Relaxed structures: AgTcO4

One point defect at a time was put into AgTcO4: Ag-on-Tc antisite; Ag vacancy. The perfect cell has 24 atoms. Its lattice was held, and the atoms relaxed.

AgTcO4 (I41/a), relaxed in LDA (Quantum ESPRESSO):
{"group": "I4_1/a", "origin": 2, "cell": {"a": 5.137, "c": 11.058}, "sites": [["Ag", "4b", 0, 0.25, 0.625], ["O", "16f", 0.1464, 0.4875, 0.2124], ["Tc", "4a", 0, 0.25, 0.125]]}

A neutral Ag-on-Tc antisite in AgTcO4 (I41/a), 24-atom cell, relaxed in LDA (Quantum ESPRESSO):
24
Lattice="2.5683 -2.5683 5.529 -2.5683 2.5683 5.529 -5.1366 -5.1366 0" pbc="T T T"
Tc -2.568 -2.568 0.044
Ag 0 0 0.295
O -3.609 -4.471 1.849
O -1.528 -0.665 1.849
Ag -5.138 -2.991 2.73
Ag 0.002 -2.145 2.73
O -3.317 -6.505 3.665
O -1.819 1.369 3.665
O -1.609 -4.073 3.787
O -3.527 -1.064 3.787
O -4.21 -3.658 4.55
O -0.927 -1.478 4.55
Ag -2.568 -2.568 4.988
Ag 0 0 5.765
O -3.387 -5.926 6.224
O -1.749 0.789 6.224
O -1.183 -4.379 6.57
O -3.954 -0.758 6.57
O -3.903 -3.539 7.34
O -1.234 -1.598 7.34
Tc -4.999 -2.714 8.365
Tc -0.138 -2.423 8.365
O -3.395 -3.797 10.194
O -1.741 -1.34 10.194

A neutral Ag vacancy in AgTcO4 (I41/a), 24-atom cell, spin-polarized, relaxed in LDA (Quantum ESPRESSO):
23
Lattice="2.5683 -2.5683 5.529 -2.5683 2.5683 5.529 -5.1366 -5.1366 0" pbc="T T T"
Tc -2.568 -2.568 0.008
O -3.736 -4.33 1.803
O -1.4 -0.806 1.803
Tc -2.548 -5.096 2.761
Tc -2.589 -0.041 2.761
O -3.344 -6.292 3.694
O -1.808 -3.875 3.749
O -3.328 -1.261 3.749
O -1.792 1.155 3.694
O -4.39 -3.88 4.575
O -0.746 -1.256 4.575
Ag -2.568 -2.568 5.538
Tc 0 0 5.525
O -3.945 -5.845 6.523
O -1.251 -4.385 6.495
O -3.886 -0.752 6.495
O -1.192 0.709 6.523
O -3.888 -3.301 7.329
O -1.249 -1.836 7.329
Ag -2.633 -5.192 8.294
Ag -2.504 0.055 8.294
O -3.284 -3.75 10.061
O -1.853 -1.386 10.061
